Crystal record: Y3ZnGa3Ge2 (P-62m)

The starting structure is a calculated one from the Alexandria database (agm002246472).

The geometry is from r2SCAN (our DFT code, 500 eV cutoff) under symmetry constraints. Single-point runs followed with vdW-DF2 (VASP). Values from PBEsol (our DFT code) and the machine-learned potential PET-OMAD-S follow a separate relaxation.

Computing times, on virtual CPUs of a shared AMD EPYC server
Method | k-points | One run
r2SCAN (our DFT code) | 5×5×7 | 50 s on 1 CPU
r2SCAN (VASP) | 5×5×7 | not given
PBEsol (our DFT code) | 5×5×7 | 40 s on 1 CPU
vdW-DF2 (VASP) | 5×5×7 | not given
r2SCAN+SOC (our DFT code) | 5×5×7 | 1.9 min on 1 CPU
HSE06 (our DFT code) | 5×5×7 | 1.9 min on 6 CPUs
HISS (our DFT code) | 5×5×7 | 89 s on 6 CPUs
PET-OMAD-S | n/a | under 1 s on 1 CPU
One run is the wall time to compute the 9-atom cell from scratch, at fixed geometry with those k-points, plus any analysis of its bands, orbitals and charges, which differs between methods.

vdW-DF2 is the second nonlocal van der Waals functional, made for molecules. The density of states is a broadened average over interpolated bands, and can be 20% or more from the value at the Fermi level itself.

data_Y3ZnGa3Ge2
_symmetry_space_group_name_H-M 'P-62m'
_symmetry_Int_Tables_number 189
_cell_length_a 7.104
_cell_length_b 7.104
_cell_length_c 4.114
_cell_angle_alpha 90
_cell_angle_beta 90
_cell_angle_gamma 120
loop_
_atom_site_label
_atom_site_fract_x
_atom_site_fract_y
_atom_site_fract_z
Zn1 0 0 0
Ga1 0 0.2441 0.5
Ge1 0.3333 0.6667 0.5
Y1 0 0.6026 0

Property | r2SCAN | PBEsol | PET-OMAD-S | vdW-DF2
Formation energy (eV/atom) | −0.692 | −0.689 | −0.689 | n/a
Volume per atom (Å³) | 19.98 | 19.44 | 19.54 | n/a
Bulk modulus (GPa) | n/a | 83 | 74 | n/a
Density of states at E_F (states/eV per atom) | 0.30 | 0.34 | n/a | 0.37
Shear modulus (GPa) | n/a | 44 | 32 | n/a
Debye temperature from elasticity (K) | n/a | 319 | 276 | n/a
Highest phonon at Γ (cm⁻¹) | n/a | 210 | 209 | n/a

It has no band gap in r2SCAN. It has none in HSE06 or HISS either.

At 0 K, PBEsol finds no imaginary vibration at the zone centre.